Crystal record: Rb2PtSi2 (P-3m1)

This crystal was derived from Cs2PtC2 (P-3m1) by replacing Cs by Rb, then replacing C by Si.

Method
r2SCAN: meta-GGA DFT (VASP), gave the structure
HSE06@PBE: hybrid DFT (GPAW), at the r2SCAN geometry
PBE: plane-wave DFT (VASP), relaxed for itself
PET-OMat-S: machine-learned potential, relaxed for itself

Computing times, on virtual CPUs of a shared server
Method | k-points | One run
r2SCAN (VASP) | 6×6×5 | not given
r2SCAN (GPAW) | 6×6×5 | 2.4 min on 2 CPUs
PBE (VASP) | 6×6×5 | not given
LAK (VASP) | 6×6×5 | not given
HSE06@PBE (GPAW) | 3×3×3 | 50 s on 2 CPUs
PET-OMat-S | n/a | under 1 s on 1 CPU
One run is the wall time to compute the 5-atom cell from scratch, at fixed geometry with those k-points, plus any analysis of its bands, orbitals and charges, which differs between methods.

A machine-learned potential finds that this structure, once disturbed, distorts and gains at least 10 meV per atom. Spin-orbit coupling is left out of the properties listed below, though the crystal holds Pt.

Structure
Trigonal, P-3m1 (No. 164), with a = 5.968 Å, c = 6.607 Å
Si 2c (0, 0, 0.341)
Rb 2d (1/3, 2/3, 0.212)
Pt 1a (0, 0, 0)

Properties
Property | Method and value
Band gap (eV) | r2SCAN gives 0.18, HSE06@PBE gives 0.41, PBE gives 0.13
Formation energy (eV/atom) | r2SCAN gives −0.094, PBE gives −0.053, PET-OMat-S gives −0.047
Volume per atom (Å³) | r2SCAN gives 40.77, PBE gives 41.89, PET-OMat-S gives 41.74
Bulk modulus (GPa) | PBE gives 21
Shear modulus (GPa) | PBE gives 8
Highest TO phonon at Γ (cm⁻¹) | PBE gives 650, PET-OMat-S gives 650

Stability
At 0 K, PBE finds no imaginary vibration at the zone centre, though PET-OMat-S finds almost no stiffness against one strain.